Relaxed structures: InAlO3

Biaxial strain was applied to InAlO3 in the (010) plane. Positive strain is tensile. Indices refer to the conventional cell of the ordered crystal (Cm). The atoms and the rest of the lattice relaxed, so that the only stress is the imposed one.

InAlO3 (Cm), -1% biaxial strain in the (010) plane, relaxed in PBE (VASP):
{"group": "Cm", "cell": {"a": 12.182, "b": 3.196, "c": 5.908, "beta": 96.87}, "sites": [["Al", "2a", 0.3477, 0, 0.6614], ["Al", "2a", 0.3968, 0.5, 0.177], ["In", "2a", 0.0693, 0, 0.8528], ["In", "2a", 0.1461, 0.5, 0.3782], ["O", "2a", 0.0021, 0.5, 0.6612], ["O", "2a", 0.1733, 0, 0.1465], ["O", "2a", 0.1933, 0, 0.6231], ["O", "2a", 0.3367, 0.5, 0.4372], ["O", "2a", 0.3607, 0.5, 0.8723], ["O", "2a", 0.474, 0, 0.1903]]}

InAlO3 (Cm), +1% biaxial strain in the (010) plane, relaxed in PBE (VASP):
{"group": "Cm", "cell": {"a": 12.428, "b": 3.164, "c": 6.028, "beta": 96.87}, "sites": [["Al", "2a", 0.347, 0, 0.6665], ["Al", "2a", 0.3986, 0.5, 0.179], ["In", "2a", 0.0716, 0, 0.848], ["In", "2a", 0.1493, 0.5, 0.3715], ["O", "2a", 0.1713, 0, 0.1405], ["O", "2a", 0.1928, 0, 0.6184], ["O", "2a", 0.3366, 0.5, 0.4363], ["O", "2a", 0.3584, 0.5, 0.8766], ["O", "2a", 0.4753, 0, 0.1956], ["O", "2a", 0.4992, 0, 0.6676]]}

InAlO3 (Cm), +2% biaxial strain in the (010) plane, relaxed in PBE (VASP):
{"group": "Cm", "cell": {"a": 12.551, "b": 3.152, "c": 6.087, "beta": 96.87}, "sites": [["Al", "2a", 0.3466, 0, 0.6702], ["Al", "2a", 0.3995, 0.5, 0.1803], ["In", "2a", 0.073, 0, 0.8448], ["In", "2a", 0.1516, 0.5, 0.3671], ["O", "2a", 0.1706, 0, 0.1368], ["O", "2a", 0.1923, 0, 0.6153], ["O", "2a", 0.3365, 0.5, 0.436], ["O", "2a", 0.3566, 0.5, 0.879], ["O", "2a", 0.476, 0, 0.1982], ["O", "2a", 0.4974, 0, 0.6723]]}

InAlO3 (Cm), +2% biaxial strain in the (010) plane, other dimensions held, relaxed in PBE (VASP):
{"group": "Cm", "cell": {"a": 12.551, "b": 3.179, "c": 6.087, "beta": 96.87}, "sites": [["Al", "2a", 0.3466, 0, 0.6709], ["Al", "2a", 0.4004, 0.5, 0.181], ["In", "2a", 0.0726, 0, 0.8431], ["In", "2a", 0.1522, 0.5, 0.366], ["O", "2a", 0.1693, 0, 0.1367], ["O", "2a", 0.1925, 0, 0.6143], ["O", "2a", 0.3365, 0.5, 0.4358], ["O", "2a", 0.357, 0.5, 0.8794], ["O", "2a", 0.4756, 0, 0.1993], ["O", "2a", 0.4973, 0, 0.6734]]}
